Relaxed structures: La3ScSn12

One point defect at a time was put into La3ScSn12: Sn vacancy (site 3 of 5); Sn vacancy (site 5 of 5); N interstitial. The perfect cell has 32 atoms. Its lattice was held, and the atoms relaxed.

A neutral Sn vacancy (site 3 of 5) in La3ScSn12 (P4/mmm), 32-atom cell, relaxed in r2SCAN:
{"group": "I4mm", "cell": {"a": 6.755, "c": 37.579}, "sites": [["La", "4b", 0, 0.5, 0.128], ["La", "4b", 0, 0.5, 0.3724], ["La", "4b", 0, 0.5, 0.4998], ["Sc", "4b", 0, 0.5, 0.2499], ["Sn", "2a", 0, 0, 0.0002], ["Sn", "2a", 0, 0, 0.2499], ["Sn", "2a", 0, 0, 0.3704], ["Sn", "2a", 0, 0, 0.505], ["Sn", "2a", 0, 0, 0.6269], ["Sn", "2a", 0, 0, 0.7473], ["Sn", "2a", 0, 0, 0.8734], ["Sn", "8c", 0.2441, 0.2441, 0.1915], ["Sn", "8c", 0.2466, 0.2466, 0.065], ["Sn", "8c", 0.2494, 0.2494, 0.8073], ["Sn", "8c", 0.2498, 0.2498, 0.936]]}

A neutral Sn vacancy (site 3 of 5) in La3ScSn12 (P4/mmm), 32-atom cell, relaxed in PBEsol:
{"group": "I4mm", "cell": {"a": 6.67, "c": 37.098}, "sites": [["La", "4b", 0, 0.5, 0], ["La", "4b", 0, 0.5, 0.1277], ["La", "4b", 0, 0.5, 0.3727], ["Sc", "4b", 0, 0.5, 0.2498], ["Sn", "2a", 0, 0, 0.0001], ["Sn", "2a", 0, 0, 0.2499], ["Sn", "2a", 0, 0, 0.3711], ["Sn", "2a", 0, 0, 0.5041], ["Sn", "2a", 0, 0, 0.6269], ["Sn", "2a", 0, 0, 0.7473], ["Sn", "2a", 0, 0, 0.8734], ["Sn", "8c", 0.2443, 0.2443, 0.1908], ["Sn", "8c", 0.2456, 0.2456, 0.0649], ["Sn", "8c", 0.2488, 0.2488, 0.8078], ["Sn", "8c", 0.2491, 0.2491, 0.4363]]}

A neutral Sn vacancy (site 5 of 5) in La3ScSn12 (P4/mmm), 32-atom cell, relaxed in r2SCAN:
31
Lattice="-4.7768 4.7768 0 -4.7768 -4.7768 0 0 4.7768 18.7894" pbc="T T T"
La -4.777 0.036 0.022
La -4.777 4.741 0.022
Sn -7.137 -2.388 0.053
Sn -2.417 -2.388 0.053
Sn -4.777 -2.388 2.399
Sn -7.165 0 2.445
Sn -2.388 0 2.445
Sn -4.777 2.388 2.494
La -4.777 -0.012 4.823
La -4.777 4.789 4.823
Sn -7.186 2.388 4.939
Sn -2.368 2.388 4.939
Sn -4.777 2.388 7.235
Sn -7.165 0 7.255
Sn -2.388 0 7.255
Sn -7.333 2.388 9.233
Sn -2.221 2.388 9.233
Sc -4.777 0.124 9.412
Sc -4.777 4.653 9.412
Sn -4.777 2.388 11.485
Sn -7.165 4.777 11.507
Sn -2.388 4.777 11.507
Sn -4.777 7.165 11.478
La -4.777 0.026 13.944
La -4.777 4.751 13.944
Sn -7.179 2.388 13.988
Sn -2.375 2.388 13.988
Sn -4.777 2.388 16.398
Sn -7.165 4.777 16.375
Sn -2.388 4.777 16.375
Sn -4.777 7.165 16.356

A neutral Sn vacancy (site 5 of 5) in La3ScSn12 (P4/mmm), 32-atom cell, relaxed in PBEsol:
31
Lattice="-4.7162 4.7162 0 -4.7162 -4.7162 0 0 4.7162 18.5492" pbc="T T T"
Sn -7.056 -2.358 0.037
Sn -2.376 -2.358 0.037
La -4.716 0.025 0.023
La -4.716 4.691 0.023
Sn -4.716 -2.358 2.378
Sn -7.074 0 2.409
Sn -2.358 0 2.409
Sn -4.716 2.358 2.445
La -4.716 -0.001 4.753
La -4.716 4.717 4.753
Sn -7.107 2.358 4.851
Sn -2.326 2.358 4.851
Sn -7.074 0 7.138
Sn -2.358 0 7.138
Sn -4.716 2.358 7.135
Sn -7.254 2.358 9.114
Sn -2.179 2.358 9.114
Sc -4.716 0.107 9.294
Sc -4.716 4.609 9.294
Sn -4.716 2.358 11.356
Sn -7.074 4.716 11.38
Sn -2.358 4.716 11.38
Sn -4.716 7.074 11.381
La -4.716 0.024 13.786
Sn -7.084 2.358 13.799
Sn -2.348 2.358 13.799
La -4.716 4.693 13.786
Sn -4.716 2.358 16.191
Sn -7.074 4.716 16.174
Sn -2.358 4.716 16.174
Sn -4.716 7.074 16.16

A neutral N interstitial in La3ScSn12 (P4/mmm), 32-atom cell, relaxed in r2SCAN:
{"group": "Fmm2", "cell": {"a": 9.554, "b": 37.579, "c": 9.554}, "sites": [["La", "8b", 0.25, 0.25, 0.0058], ["La", "16e", 0.249, 0.1231, 0.0059], ["N", "4a", 0, 0, 0.0494], ["Sc", "8d", 0.2179, 0, 0.0126], ["Sn", "4a", 0, 0, 0.2843], ["Sn", "4a", 0, 0, 0.7267], ["Sn", "8c", 0, 0.0595, 0.5095], ["Sn", "8c", 0, 0.0612, 0.9962], ["Sn", "8c", 0, 0.1241, 0.2572], ["Sn", "8c", 0, 0.1246, 0.7534], ["Sn", "8c", 0, 0.1865, 0.0082], ["Sn", "8c", 0, 0.1866, 0.5052], ["Sn", "8c", 0, 0.2499, 0.7558], ["Sn", "16e", 0.2497, 0.0575, 0.2585], ["Sn", "16e", 0.2497, 0.1864, 0.256]]}

A neutral N interstitial in La3ScSn12 (P4/mmm), 32-atom cell, relaxed in PBEsol:
{"group": "Fmm2", "cell": {"a": 9.432, "b": 37.098, "c": 9.432}, "sites": [["La", "8b", 0.25, 0.25, 0.0061], ["La", "16e", 0.2497, 0.1235, 0.0061], ["N", "4a", 0, 0, 0.0412], ["Sc", "8d", 0.221, 0, 0.0091], ["Sn", "4a", 0, 0, 0.282], ["Sn", "4a", 0, 0, 0.7323], ["Sn", "8c", 0, 0.0597, 0.5104], ["Sn", "8c", 0, 0.0621, 0.0007], ["Sn", "8c", 0, 0.124, 0.2575], ["Sn", "8c", 0, 0.1245, 0.7541], ["Sn", "8c", 0, 0.1866, 0.0075], ["Sn", "8c", 0, 0.1867, 0.5057], ["Sn", "8c", 0, 0.2499, 0.7561], ["Sn", "16e", 0.2495, 0.0582, 0.2576], ["Sn", "16e", 0.2498, 0.1866, 0.2562]]}
